Relaxed structures: In4SbSe3

Biaxial strain was applied to In4SbSe3 in the (001) plane. Positive strain is tensile. The atoms and the rest of the lattice relaxed, so that the only stress is the imposed one.

In4SbSe3 (I4/mmm), relaxed in PBEsol (VASP):
{"group": "I4/mmm", "cell": {"a": 5.87, "c": 11.674}, "sites": [["In", "4c", 0, 0.5, 0], ["In", "4e", 0, 0, 0.2548], ["Sb", "2a", 0, 0, 0], ["Se", "2b", 0, 0, 0.5], ["Se", "4d", 0, 0.5, 0.25]]}

In4SbSe3 (I4/mmm), -1% biaxial strain in the (001) plane, relaxed in r2SCAN (VASP):
{"group": "I4/mmm", "cell": {"a": 5.866, "c": 11.874}, "sites": [["In", "4c", 0, 0.5, 0], ["In", "4e", 0, 0, 0.2535], ["Sb", "2a", 0, 0, 0], ["Se", "2b", 0, 0, 0.5], ["Se", "4d", 0, 0.5, 0.25]]}

In4SbSe3 (I4/mmm), -1% biaxial strain in the (001) plane, relaxed in PBEsol (VASP):
{"group": "I4/mmm", "cell": {"a": 5.812, "c": 11.757}, "sites": [["In", "4c", 0, 0.5, 0], ["In", "4e", 0, 0, 0.2543], ["Sb", "2a", 0, 0, 0], ["Se", "2b", 0, 0, 0.5], ["Se", "4d", 0, 0.5, 0.25]]}

In4SbSe3 (I4/mmm), -0.5% biaxial strain in the (001) plane, relaxed in r2SCAN (VASP):
{"group": "I4/mmm", "cell": {"a": 5.896, "c": 11.822}, "sites": [["In", "4c", 0, 0.5, 0], ["In", "4e", 0, 0, 0.2539], ["Sb", "2a", 0, 0, 0], ["Se", "2b", 0, 0, 0.5], ["Se", "4d", 0, 0.5, 0.25]]}

In4SbSe3 (I4/mmm), -0.5% biaxial strain in the (001) plane, relaxed in PBEsol (VASP):
{"group": "I4/mmm", "cell": {"a": 5.841, "c": 11.715}, "sites": [["In", "4c", 0, 0.5, 0], ["In", "4e", 0, 0, 0.2545], ["Sb", "2a", 0, 0, 0], ["Se", "2b", 0, 0, 0.5], ["Se", "4d", 0, 0.5, 0.25]]}

In4SbSe3 (I4/mmm), +0.5% biaxial strain in the (001) plane, relaxed in r2SCAN (VASP):
{"group": "I4/mmm", "cell": {"a": 5.955, "c": 11.728}, "sites": [["In", "4c", 0, 0.5, 0], ["In", "4e", 0, 0, 0.2545], ["Sb", "2a", 0, 0, 0], ["Se", "2b", 0, 0, 0.5], ["Se", "4d", 0, 0.5, 0.25]]}

In4SbSe3 (I4/mmm), +0.5% biaxial strain in the (001) plane, relaxed in PBEsol (VASP):
{"group": "I4/mmm", "cell": {"a": 5.9, "c": 11.641}, "sites": [["In", "4c", 0, 0.5, 0], ["In", "4e", 0, 0, 0.255], ["Sb", "2a", 0, 0, 0], ["Se", "2b", 0, 0, 0.5], ["Se", "4d", 0, 0.5, 0.25]]}

In4SbSe3 (I4/mmm), +1% biaxial strain in the (001) plane, relaxed in r2SCAN (VASP):
{"group": "I4/mmm", "cell": {"a": 5.985, "c": 11.691}, "sites": [["In", "4c", 0, 0.5, 0], ["In", "4e", 0, 0, 0.2547], ["Sb", "2a", 0, 0, 0], ["Se", "2b", 0, 0, 0.5], ["Se", "4d", 0, 0.5, 0.25]]}

In4SbSe3 (I4/mmm), +1% biaxial strain in the (001) plane, relaxed in PBEsol (VASP):
{"group": "I4/mmm", "cell": {"a": 5.929, "c": 11.614}, "sites": [["In", "4c", 0, 0.5, 0], ["In", "4e", 0, 0, 0.2551], ["Sb", "2a", 0, 0, 0], ["Se", "2b", 0, 0, 0.5], ["Se", "4d", 0, 0.5, 0.25]]}

In4SbSe3 (I4/mmm), +1% biaxial strain in the (001) plane, other dimensions held, relaxed in r2SCAN (VASP):
{"group": "I4/mmm", "cell": {"a": 5.985, "c": 11.772}, "sites": [["In", "4c", 0, 0.5, 0], ["In", "4e", 0, 0, 0.2543], ["Sb", "2a", 0, 0, 0], ["Se", "2b", 0, 0, 0.5], ["Se", "4d", 0, 0.5, 0.25]]}

In4SbSe3 (I4/mmm), +1% biaxial strain in the (001) plane, other dimensions held, relaxed in PBEsol (VASP):
{"group": "I4/mmm", "cell": {"a": 5.929, "c": 11.674}, "sites": [["In", "4c", 0, 0.5, 0], ["In", "4e", 0, 0, 0.255], ["Sb", "2a", 0, 0, 0], ["Se", "2b", 0, 0, 0.5], ["Se", "4d", 0, 0.5, 0.25]]}
